Computed properties of Y2SbO2 (I4/mmm)

This crystal was built from Y2BiO2 (I4/mmm) by replacing Bi by Sb.

Method
Our DFT code relaxed the cell in r2SCAN, with our DFT code's soft PAW datasets, plane waves to 500 eV, Gaussian smearing of 0.1 eV. A copy was also relaxed with the hybrid HSE06 (our DFT code), PBEsol (our DFT code) and the machine-learned potential MACE-MPA-0.

Computing times, on virtual CPUs of a shared AMD EPYC server
Method | k-points | One run
r2SCAN (our DFT code) | 10×10×10 | 40 s on 1 CPU
r2SCAN (VASP) | 10×10×10 | not given
PBEsol (our DFT code) | 10×10×10 | 21 s on 1 CPU
r2SCAN (our DFT code, second run) | 10×10×10 | 20 s on 1 CPU
SCAN+rVV10 (VASP) | 10×10×10 | not given
HSE06 (our DFT code) | 8×8×8 | 33 s on 4 CPUs
MACE-MPA-0 | n/a | under 1 s on 1 CPU
One run is the wall time to compute the 5-atom cell from scratch, at fixed geometry with those k-points, plus any analysis of its bands, orbitals and charges, which differs between methods.

HSE06 tends to make a metal's bands too wide and its moments too large, so a GGA is often nearer to measurement. The density of states is a broadened average over interpolated bands, and can be 20% or more from the value at the Fermi level itself.

Structure
The crystal is tetragonal (I4/mmm). Its primitive cell in POSCAR format:
Y2SbO2
1.0
0 -3.8416 0
-3.8416 0 0
1.9208 -1.9208 -6.6464
O Y Sb
2 2 1
Direct
0.75 0.75 0.5
0.25 0.25 0.5
0.3336 0.6664 0.3327
0.6664 0.3336 0.6673
0 0 0

Properties
Formation energy (eV/atom): r2SCAN gives −2.988, HSE06 gives −2.875, PBEsol gives −2.793
Volume per atom (Å³): r2SCAN gives 19.62, HSE06 gives 19.54, PBEsol gives 19.05, MACE-MPA-0 gives 19.88
Bulk modulus (GPa): HSE06 gives 79, PBEsol gives 80, MACE-MPA-0 gives 89
Density of states at E_F (states/eV per atom): r2SCAN gives 0.13, HSE06 gives 0.11, PBEsol gives 0.13
Shear modulus (GPa): PBEsol gives 39, MACE-MPA-0 gives 31
Debye temperature from elasticity (K): PBEsol gives 322, MACE-MPA-0 gives 291
Highest phonon at Γ (cm⁻¹): r2SCAN gives 546, HSE06 gives 550, PBEsol gives 545, MACE-MPA-0 gives 508

It has no band gap in r2SCAN, and the states at the Fermi level are mainly Sb p. It has none in HSE06 either.

Stability
At 0 K, r2SCAN finds no imaginary vibration at the zone centre.